Relaxed structures: Ca3SeC3

In Ca3SeC3, a fraction x of the Se atoms was replaced by Te. Every composition used one cell of 21 atoms with 3 of these sites, and the atoms and the lattice relaxed.

Ca3SeC3 (P-6m2), relaxed in r2SCAN (VASP):
{"group": "P-6m2", "cell": {"a": 4.086, "c": 9.247}, "sites": [["C", "1c", "1/3", "2/3", 0], ["C", "2h", "1/3", "2/3", 0.1439], ["Ca", "1a", 0, 0, 0], ["Ca", "2i", "2/3", "1/3", 0.3052], ["Se", "1b", 0, 0, 0.5]]}

Ca3SeC3 (P-6m2), relaxed in PBEsol (VASP):
{"group": "P-6m2", "cell": {"a": 4.043, "c": 9.168}, "sites": [["C", "1c", "1/3", "2/3", 0], ["C", "2h", "1/3", "2/3", 0.1456], ["Ca", "1a", 0, 0, 0], ["Ca", "2i", "2/3", "1/3", 0.3052], ["Se", "1b", 0, 0, 0.5]]}

Ca3SeC3 (P-6m2), relaxed in rSCAN (VASP):
{"group": "P-6m2", "cell": {"a": 4.075, "c": 9.229}, "sites": [["C", "1e", "2/3", "1/3", 0], ["C", "2i", "2/3", "1/3", 0.1438], ["Ca", "1a", 0, 0, 0], ["Ca", "2h", "1/3", "2/3", 0.3052], ["Se", "1b", 0, 0, 0.5]]}

Ca9TeSe2C9 (P-62m), relaxed in PBEsol (VASP):
{"group": "P-62m", "cell": {"a": 7.054, "c": 9.269}, "sites": [["C", "3f", 0, 0.6655, 0], ["C", "6i", 0, 0.6646, 0.1441], ["Ca", "1a", 0, 0, 0], ["Ca", "2c", "1/3", "2/3", 0], ["Ca", "6i", 0, 0.3462, 0.3016], ["Se", "2d", "1/3", "2/3", 0.5], ["Te", "1b", 0, 0, 0.5]]}

Ca9TeSe2C9 (P-62m), relaxed in rSCAN (VASP):
{"group": "P-62m", "cell": {"a": 7.114, "c": 9.335}, "sites": [["C", "3f", 0, 0.6653, 0], ["C", "6i", 0, 0.6642, 0.1422], ["Ca", "1a", 0, 0, 0], ["Ca", "2c", "1/3", "2/3", 0], ["Ca", "6i", 0, 0.3462, 0.3015], ["Se", "2d", "1/3", "2/3", 0.5], ["Te", "1b", 0, 0, 0.5]]}

Ca9Te2SeC9 (P-62m), relaxed in PBEsol (VASP):
{"group": "P-62m", "cell": {"a": 7.097, "c": 9.375}, "sites": [["C", "3f", 0, 0.6683, 0], ["C", "6i", 0, 0.6696, 0.1425], ["Ca", "1a", 0, 0, 0], ["Ca", "2c", "1/3", "2/3", 0], ["Ca", "6i", 0, 0.3207, 0.2974], ["Se", "1b", 0, 0, 0.5], ["Te", "2d", "1/3", "2/3", 0.5]]}

Ca9Te2SeC9 (P-62m), relaxed in rSCAN (VASP):
{"group": "P-62m", "cell": {"a": 7.163, "c": 9.444}, "sites": [["C", "3f", 0, 0.6686, 0], ["C", "6i", 0, 0.67, 0.1407], ["Ca", "1a", 0, 0, 0], ["Ca", "2c", "1/3", "2/3", 0], ["Ca", "6i", 0, 0.3206, 0.2975], ["Se", "1b", 0, 0, 0.5], ["Te", "2d", "1/3", "2/3", 0.5]]}

Ca3TeC3 (P-6m2), relaxed in r2SCAN (VASP):
{"group": "P-6m2", "cell": {"a": 4.167, "c": 9.581}, "sites": [["C", "1c", "1/3", "2/3", 0], ["C", "2h", "1/3", "2/3", 0.1391], ["Ca", "1a", 0, 0, 0], ["Ca", "2i", "2/3", "1/3", 0.2929], ["Te", "1b", 0, 0, 0.5]]}

Ca3TeC3 (P-6m2), relaxed in PBEsol (VASP):
{"group": "P-6m2", "cell": {"a": 4.116, "c": 9.493}, "sites": [["C", "1c", "1/3", "2/3", 0], ["C", "2h", "1/3", "2/3", 0.1408], ["Ca", "1a", 0, 0, 0], ["Ca", "2i", "2/3", "1/3", 0.2926], ["Te", "1b", 0, 0, 0.5]]}

Ca3TeC3 (P-6m2), relaxed in rSCAN (VASP):
{"group": "P-6m2", "cell": {"a": 4.157, "c": 9.569}, "sites": [["C", "1c", "1/3", "2/3", 0], ["C", "2h", "1/3", "2/3", 0.1389], ["Ca", "1a", 0, 0, 0], ["Ca", "2i", "2/3", "1/3", 0.2927], ["Te", "1b", 0, 0, 0.5]]}
